Relaxed structures: TaPtTe4

In TaPtTe4, every Pt atom was replaced by Zr, Sn or Hf. Each began in the structure of TaPtTe4, and the atoms and the lattice relaxed within its symmetry.

TaZrTe4 (P2/m), held on the lattice of TaPtTe4, relaxed in PBE+D3(BJ) (VASP):
{"group": "P2/m", "cell": {"a": 5.821, "b": 3.841, "c": 6.982, "beta": 91.11}, "sites": [["Ta", "1a", 0, 0, 0], ["Te", "2m", 0.2919, 0, 0.3235], ["Te", "2n", 0.2859, 0.5, 0.8421], ["Zr", "1f", 0, 0.5, 0.5]]}
